Relaxed structures: Ba2Cu2Cd2Te5

The Cu and Cd atoms of Ba2Cu2Cd2Te5 were arranged in different patterns on the sites that they share. All patterns used one cell of 22 atoms with 8 of these sites, and the atoms and the lattice relaxed.

Ba2Cu2Cd2Te5 (P-1), relaxed in PBEsol:
{"group": "P-1", "cell": {"a": 4.564, "b": 8.041, "c": 10.244, "alpha": 68.22, "beta": 90.0, "gamma": 73.52}, "sites": [["Ba", "2i", 0.3324, 0.3352, 0.8079], ["Cd", "2i", 0.0467, 0.9069, 0.7513], ["Cu", "2i", 0.3162, 0.3675, 0.4263], ["Te", "1a", 0, 0, 0], ["Te", "2i", 0.1412, 0.7176, 0.4417], ["Te", "2i", 0.3373, 0.325, 0.1884]]}

Ba2Cu2Cd2Te5 (P1), P1 order with 56% unlike pairs, relaxed in PBEsol:
22
Lattice="-7.0575 2.2773 0.0274 -0.0015 9.1038 0.0111 -3.4793 -2.2861 -10.3577" pbc="T T T"
Te -10.489 4.51 -10.262
Te -3.548 6.857 -10.264
Ba -8.821 2.239 -8.382
Ba -8.831 6.85 -8.447
Te -6.24 4.54 -8.291
Cu -5.056 2.234 -8.226
Te -6.301 -0.015 -8.099
Cu -5.076 6.838 -8.092
Te -3.385 2.289 -6.159
Te -3.32 6.825 -6.163
Cu -7.658 9.025 -5.897
Cd -7.393 4.575 -5.766
Cd -3.237 -0.009 -4.549
Cd -3.018 4.571 -4.54
Te -7.305 2.099 -4.409
Te -7.144 6.953 -4.296
Cd -5.525 2.29 -2.214
Cu -5.699 6.841 -2.151
Te -4.184 4.722 -2.007
Ba -1.55 2.329 -1.864
Ba -1.451 6.791 -1.855
Te -4.17 8.956 -1.932

Ba2Cu2Cd2Te5 (P1), relaxed in PBEsol:
22
Lattice="-7.3964 2.28 0.0779 0 9.1203 0 -3.5828 -2.28 -9.8466" pbc="T T T"
Te -3.594 2.28 -9.712
Te -3.594 6.84 -9.712
Ba -8.993 2.28 -7.96
Ba -8.993 6.841 -7.96
Te -6.511 0.001 -7.715
Cu -5.331 2.281 -7.666
Te -6.511 4.561 -7.715
Cu -5.331 6.841 -7.666
Te -3.386 2.28 -5.875
Te -3.386 6.84 -5.875
Cu -7.989 4.561 -5.581
Cu -7.989 9.121 -5.581
Cd -3.28 0 -4.305
Te -7.705 2.28 -4.266
Cd -3.28 4.56 -4.305
Te -7.705 6.841 -4.266
Cd -5.876 2.279 -2.147
Cd -5.876 6.84 -2.147
Ba -1.575 2.28 -1.775
Ba -1.575 6.84 -1.775
Te -4.239 4.559 -1.688
Te -4.239 9.119 -1.688
